Crystal record: WTiCN (P-3m1)

WTiCN was modelled from WMoCN (P-3m1; itself made from MoN by substitution) by replacing Mo by Ti.

How was it computed?
We optimised the atoms and lattice with plane-wave PBEsol in Quantum ESPRESSO, keeping the symmetry. For comparison we relaxed it with the machine-learned potential PET-OMat-S.

Computing times, on virtual CPUs of a shared server
Method | k-points | One run
PBEsol (Quantum ESPRESSO) | 16×16×4 | 2 min on 8 CPUs
r2SCAN (VASP) | 16×16×4 | not given
PET-OMat-S | n/a | under 1 s on 1 CPU
One run is the wall time to compute the 8-atom cell from scratch, at fixed geometry with those k-points, plus any analysis of its bands, orbitals and charges, which differs between methods.

The density of states is a broadened average over interpolated bands, and can be 20% or more from the value at the Fermi level itself. The formation energy's elemental references include diamond-cubic C.

What does the calculation predict?
Method | Formation energy (eV/atom) | Volume per atom (Å³) | Bulk modulus (GPa) | Density of states at E_F (states/eV per atom)
PBEsol | −0.653 | 10.09 | n/a | 0.70
PET-OMat-S | −0.561 | 10.39 | 284 | n/a

It has no band gap in PBEsol, and the states at the Fermi level are mainly Ti d and W d.

What is known of its stability?
At 0 K, PET-OMat-S finds it unstable, with imaginary vibration in a supercell of 32 atoms (down to 99i cm⁻¹).

Where are the atoms?
The crystal is trigonal (P-3m1). Its primitive cell in POSCAR format:
WTiCN
1.0
2.9097 0 0
-1.4548 2.5198 0
0 0 11.0136
C N Ti W
2 2 2 2
Direct
0.6667 0.3333 0.8743
0.3333 0.6667 0.1257
0.6667 0.3333 0.3799
0.3333 0.6667 0.6201
0 0 0
0 0 0.5
0 0 0.7517
0 0 0.2483